Relaxed structures: BiSb3Se2Te4

One point defect at a time was put into BiSb3Se2Te4: Bi-on-Sb antisite (site 1 of 3); Sb vacancy (site 2 of 3); Te vacancy (next to 1 Bi and 5 Sb). The perfect cell has 30 atoms. Its lattice was held, and the atoms relaxed.

BiSb3Se2Te4 (P1), relaxed in PBE+D3(BJ) (VASP):
30
Lattice="7.2945 -4.2195 0.0716 -2.3324 4.2195 9.8607 -7.2945 -8.439 -0.0716" pbc="T T T"
Te -7.256 -8.44 -0.061
Te 0.039 -8.44 0.011
Te -3.671 -6.33 0.023
Te 0.039 -4.221 0.011
Te 3.623 -6.33 0.094
Te 3.623 -2.11 0.094
Sb -1.206 -10.552 1.985
Sb -4.917 -8.442 2.01
Sb -1.206 -6.333 1.985
Sb -1.206 -2.113 1.985
Sb 2.377 -8.442 2.081
Sb 2.377 -4.223 2.081
Se -6.089 -6.333 3.455
Se 1.206 -6.333 3.526
Se 1.206 -2.113 3.526
Te -2.465 -8.442 3.703
Te -2.465 -4.222 3.703
Te 4.83 -4.222 3.774
Te -7.209 -4.217 6.023
Te 0.086 -4.217 6.095
Te 0.086 0.003 6.095
Se -3.472 -6.326 6.309
Se -3.472 -2.106 6.309
Se 3.823 -2.106 6.381
Sb -1.152 -6.326 7.809
Sb -1.152 -2.106 7.809
Sb -1.152 2.113 7.809
Bi -4.718 -4.214 7.865
Bi -4.718 0.005 7.865
Bi 2.576 0.005 7.937

A neutral Bi-on-Sb antisite (site 1 of 3) in BiSb3Se2Te4 (P1), 30-atom cell, relaxed in PBE+D3(BJ) (VASP):
30
Lattice="7.2945 -4.2195 0.0716 -2.3324 4.2195 9.8607 -7.2945 -8.439 -0.0716" pbc="T T T"
Te 0.041 -8.43 0.022
Te -3.657 -6.308 0.012
Te 0.038 -4.219 0.004
Te 3.626 -6.331 0.073
Te 3.632 -2.131 0.07
Sb -1.193 -10.537 2.004
Bi -4.922 -8.451 2.015
Sb -1.195 -6.325 1.989
Sb -1.22 -2.133 1.989
Sb 2.375 -8.422 2.074
Sb 2.374 -4.236 2.07
Se -6.124 -6.255 3.483
Se 1.213 -6.326 3.529
Se 1.162 -2.2 3.549
Te -2.397 -8.434 3.73
Te -2.473 -4.227 3.709
Te 4.829 -4.225 3.772
Te -7.196 -4.199 6.058
Te 0.076 -4.234 6.11
Te 0.078 0.004 6.078
Se -3.469 -6.327 6.31
Se -3.47 -2.109 6.307
Se 3.83 -2.104 6.355
Sb -1.154 -6.328 7.835
Sb -1.151 -2.107 7.807
Bi -4.708 0.018 7.84
Sb -1.145 2.118 7.819
Bi -4.711 -4.213 7.871
Bi 2.567 -0.01 7.886
Te -2.329 4.209 9.856

A neutral Sb vacancy (site 2 of 3) in BiSb3Se2Te4 (P1), 30-atom cell, relaxed in PBE+D3(BJ) (VASP):
29
Lattice="7.2945 -4.2195 0.0716 -2.3324 4.2195 9.8607 -7.2945 -8.439 -0.0716" pbc="T T T"
Te 0.048 -8.415 0.02
Te 0.078 -0.067 0.004
Te -3.674 -6.336 0.068
Te 3.636 -6.317 0.133
Te 0.066 -4.184 0.055
Te 3.584 -2.13 0.132
Sb -1.223 -10.589 1.805
Sb -4.872 -8.436 2.016
Sb -1.17 -6.314 1.953
Sb -1.18 -2.102 2.014
Sb 2.35 -8.458 2.12
Sb 2.364 -4.198 2.188
Se -6.082 -6.312 3.468
Se 1.199 -6.315 3.613
Se 1.181 -2.126 3.627
Te -2.41 -8.486 3.698
Te -2.464 -4.223 3.732
Te 4.877 -4.172 3.815
Te -7.245 -4.303 6.066
Te 0.052 -4.221 6.095
Te 0.036 0.123 6.102
Se -3.483 -6.37 6.27
Se -3.453 -2.094 6.309
Se 3.759 -2.105 6.355
Sb -1.159 -6.424 7.732
Sb -1.115 -2.003 7.707
Bi -4.783 -4.249 7.833
Bi 2.55 -0.095 7.818
Bi 2.639 -4.101 7.883

A neutral Te vacancy (next to 1 Bi and 5 Sb) in BiSb3Se2Te4 (P1), 30-atom cell, relaxed in PBE+D3(BJ) (VASP):
29
Lattice="7.2945 -4.2195 0.0716 -2.3324 4.2195 9.8607 -7.2945 -8.439 -0.0716" pbc="T T T"
Te -3.728 -6.35 -0.023
Te 0.057 -4.175 0.048
Te 3.665 -6.265 0.104
Te 3.637 -2.125 0.108
Sb -1.191 -6.309 1.802
Sb -1.24 -10.605 1.961
Sb -5.029 -8.465 2.023
Sb 2.385 -8.4 2.035
Sb -1.171 -2.056 2.047
Sb 2.406 -4.209 2.12
Se 1.168 -6.352 3.475
Se -6.06 -6.3 3.475
Te -2.544 -8.506 3.579
Te -2.381 -4.17 3.637
Se 1.204 -2.107 3.641
Te 4.827 -4.216 3.882
Te -7.256 -4.221 5.938
Se -3.521 -6.313 6.215
Te 0.074 -4.248 6.165
Te 0.162 0.039 6.22
Se -3.484 -2.108 6.325
Se 3.8 -2.077 6.388
Sb -1.18 2.156 7.71
Sb -1.386 -6.592 7.837
Bi -4.748 -4.189 7.848
Sb -1.105 -2.103 7.784
Bi -4.754 0.004 7.892
Bi 2.992 0.072 8.127
Te -2.314 -4.285 9.853
